Relaxed structures: C

Sheets with different numbers of (001) layers were taken from layered C, stacked as in the bulk. Each sheet stands free in vacuum, and its atoms and in-plane lattice relaxed.

C (Fmmm), relaxed in LDA (GPAW):
{"group": "Fmmm", "cell": {"a": 2.446, "b": 4.236, "c": 6.719}, "sites": [["C", "8h", 0, 0.1667, 0]]}

A sheet of C (Fmmm), 1 layer, relaxed in r2SCAN+rVV10 (our DFT code):
2
Lattice="2.4555 -0.0008 0 -1.227 2.1269 0 0 0 13" pbc="T T F"
C 2.149 0.176 6.5
C 0.921 0.886 6.5

A sheet of C (Fmmm), 1 layer, relaxed in LDA (GPAW):
2
Lattice="2.4461 -0.0008 0 -1.2224 2.1188 0 0 0 13" pbc="T T F"
C 2.14 0.176 6.5
C 0.918 0.882 6.5

A sheet of C (Fmmm), 3 layers, relaxed in r2SCAN+rVV10 (our DFT code):
6
Lattice="2.4548 0.0003 0 -1.2257 2.1269 0 0 0 19.8119" pbc="T T F"
C 2.148 0.178 6.531
C 0.922 0.886 6.531
C 0.308 1.241 9.906
C -0.919 1.95 9.906
C 2.148 0.178 13.281
C 0.922 0.886 13.281

A sheet of C (Fmmm), 3 layers, relaxed in rVV10 (our DFT code):
6
Lattice="2.4701 -0.0002 0 -1.2338 2.1399 0 0 0 19.8119" pbc="T T F"
C 2.161 0.178 6.493
C 0.927 0.892 6.493
C 0.31 1.248 9.906
C -0.925 1.962 9.906
C 2.161 0.178 13.319
C 0.927 0.892 13.319

A sheet of C (Fmmm), 3 layers, relaxed in LDA (GPAW):
6
Lattice="2.4455 0.0004 0 -1.221 2.1189 0 0 0 19.8119" pbc="T T F"
C 2.14 0.177 6.563
C 0.918 0.883 6.563
C 0.307 1.236 9.906
C -0.916 1.942 9.906
C 2.14 0.177 13.249
C 0.918 0.883 13.249

A sheet of C (Fmmm), 5 layers, relaxed in r2SCAN+rVV10 (our DFT code):
10
Lattice="2.4551 0 0 -1.2261 2.127 0 0 0 26.6239" pbc="T T F"
C 2.148 0.177 6.566
C 0.921 0.886 6.566
C 0.308 1.241 9.939
C -0.919 1.95 9.939
C 2.148 0.177 13.312
C 0.921 0.886 13.312
C 0.308 1.241 16.685
C -0.919 1.95 16.685
C 2.148 0.177 20.058
C 0.921 0.886 20.058

A sheet of C (Fmmm), 5 layers, relaxed in rVV10 (our DFT code):
10
Lattice="2.4699 -0.0002 0 -1.2337 2.1398 0 0 0 26.6239" pbc="T T F"
C 2.161 0.178 6.509
C 0.927 0.891 6.509
C 0.31 1.248 9.915
C -0.925 1.961 9.915
C 2.161 0.178 13.312
C 0.927 0.891 13.312
C 0.31 1.248 16.709
C -0.925 1.961 16.709
C 2.161 0.178 20.115
C 0.927 0.891 20.115

A sheet of C (Fmmm), 5 layers, relaxed in LDA (GPAW):
10
Lattice="2.4456 -0.0002 0 -1.2215 2.1187 0 0 0 26.6239" pbc="T T F"
C 2.14 0.176 6.593
C 0.918 0.883 6.593
C 0.307 1.236 9.938
C -0.916 1.942 9.938
C 2.14 0.176 13.312
C 0.918 0.883 13.312
C 0.307 1.236 16.686
C -0.916 1.942 16.686
C 2.14 0.176 20.031
C 0.918 0.883 20.031
